Relaxed structures: Ti5SnN6

In Ti5SnN6, one Ti atom in 10 (site 1 of 3) was replaced by Pb or Bi. All runs used one cell of 24 atoms, in which the atoms and the lattice relaxed.

Pb substituting for Ti (site 1 of 3) in Ti5SnN6 (C2/m), 1 in 10, relaxed in PBE:
24
Lattice="0.009 6.0946 0.0052 1.5923 3.0454 -5.2483 -8.6113 -1.5359 -0.5071" pbc="T T T"
Ti -1.365 3.051 -5.328
Ti -1.337 6.069 -5.324
Ti -3.767 7.61 -4.877
N -0.519 4.561 -4.111
N -0.456 7.614 -4.133
N -5.43 1.516 -3.914
N -2.997 2.993 -3.836
N -2.993 6.134 -3.833
Ti -7.505 1.511 -3.728
Ti -7.519 4.565 -3.66
N -5.496 4.565 -3.676
Ti -2.218 4.568 -2.777
Ti -2.062 1.519 -2.627
Ti -4.875 3.068 -2.628
Ti -4.891 6.064 -2.621
N -7.178 0.014 -2.519
N -7.185 3.01 -2.539
N -1.342 3.057 -1.457
N -1.333 6.061 -1.499
N -3.689 1.517 -1.375
N -3.939 4.568 -1.301
Pb -5.984 1.549 -0.395
Sn 0.011 1.487 -0.399
Sn -0.051 4.579 -0.445
